Fe2Cr3Se8 (R3m)

This crystal was built from Fe2Cr3O8 (R3m) by replacing O by Se.

VASP relaxed the cell in PBEsol, with PBE PAW potentials (Cr_pv, Fe, Se), a 520 eV cutoff, Gaussian smearing of 0.1 eV. That geometry also served for LDA+U (GPAW; U = 3.7 eV on Cr 3d, U = 4.0 eV on Fe 3d) and LAK (VASP).

Computing times, on virtual CPUs of a shared Intel Xeon server
Method | k-points | One run
PBEsol (VASP) | 6×6×6 | not given
LDA+U (GPAW) | 6×6×6 | 24 min on 8 CPUs
LAK (VASP) | 6×6×6 | not given
One run is the wall time to compute the 13-atom cell from scratch, at fixed geometry with those k-points, plus any analysis of its bands, orbitals and charges, which differs between methods.

The density of states is a broadened average over interpolated bands, and can be 20% or more from the value at the Fermi level itself. Bulk Fe2Cr3Se8 was computed with one antiparallel order, which can lower its symmetry. At its relaxed geometry under PBEsol, the parallel order ends about 55 meV per magnetic atom higher, and no other order was tried.

The crystal is trigonal (R3m). Its primitive cell in extended XYZ format, in Å:
13
Lattice="0 -5.7442 4.1352 -3.5811 -5.7442 -2.0676 3.5811 -5.7442 -2.0676" pbc="T T T"
Se -1.697 -7.887 0.98
Se 1.697 -7.887 0.98
Se 0 -7.887 -1.959
Se 0 -10.727 0
Se 0 -2.273 0
Se 0 -5.013 1.939
Se 1.679 -5.013 -0.97
Se -1.679 -5.013 -0.97
Cr 0 -9.317 1.993
Cr 1.726 -9.317 -0.996
Cr -1.726 -9.317 -0.996
Fe 0 -17.212 0
Fe 0 -6.53 0

Formation energy (eV/atom): PBEsol gives −0.353
Spin moment per atom (μB): PBEsol gives 0.49, LDA+U gives 0.65, LAK gives 0.62
Volume per atom (Å³): PBEsol gives 19.63
Density of states within 0.4 eV of E_F (states/eV per atom): PBEsol gives 0.67, LDA+U gives 0.28, LAK gives 0.37

It has no band gap in PBEsol, and the states at the Fermi level are mainly Fe d and Cr d. Local-orbital optB88-vdW in the program SIESTA disagrees on the volume per atom, giving 21.44 Å³. The hybrid HSE03 in the program VASP has no result, as it failed a test of convergence.